Crystal record: Ag2CuIn (P4/mmm)

Ag2CuIn was modelled from Pt2CuIn (P4/mmm) by replacing Pt by Ag.

Method
PBEsol: plane-wave DFT (VASP), gave the structure
MACE-MPA-0: machine-learned potential, relaxed for itself

Computing times, on virtual CPUs of a shared server
Method | k-points | One run
PBEsol (VASP) | 9×9×9 | 40 s on 1 CPU
TPSS (VASP) | 9×9×9 | 4.3 min on 1 CPU
MACE-MPA-0 | n/a | under 1 s on 1 CPU
One run is the wall time to compute the 4-atom cell from scratch, at fixed geometry with those k-points, plus any analysis of its bands, orbitals and charges, which differs between methods.

The plasma energy is the unscreened one, from the bands' slopes on the Fermi surface, which was sampled on a fine grid of its own, and not on the k-mesh. It is not the plasmon's energy, which is shifted by transitions between bands. Among metals that have been measured, Drude fits to optical data mostly come within 10% of such values for simple and noble metals. They are up to about 40% lower for transition metals and their compounds, and lower still for strongly correlated ones. The mean over directions is a root mean square. The product ρλ of resistivity and mean free path follows from the Fermi surface alone, which was sampled on a fine grid of its own, and not on the k-mesh. It assumes one mean free path λ for all electrons, and gives neither ρ nor λ by itself. The smaller it is, the less resistivity a thin film's or wire's surfaces add. As a guide to real films it is rough: among metals that have been measured, fits to resistivity against thickness match it for some, and are larger for most, at times tenfold. The mean over directions is a harmonic one.

Structure
The crystal is tetragonal (P4/mmm). Its primitive cell in POSCAR format:
Ag2CuIn
1.0
3.9637 0 0
0 3.9637 0
0 0 4.1863
Cu In Ag
1 1 2
Direct
0 0 0
0.5 0.5 0
0 0.5 0.5
0.5 0 0.5

Stability
At 0 K, PBEsol finds no imaginary vibration at the zone centre, though MACE-MPA-0 finds a vibration that is very soft or unstable.

Properties
Formation energy (eV/atom): PBEsol gives 0.015, MACE-MPA-0 gives 0.027
Volume per atom (Å³): PBEsol gives 16.44, MACE-MPA-0 gives 17.50
Drude plasma energy (mean over directions), in eV: PBEsol gives 8.50
Resistivity times mean free path, ρλ (mean over directions), in 10⁻¹⁶ Ω m²: PBEsol gives 8.66

It has no band gap in PBEsol.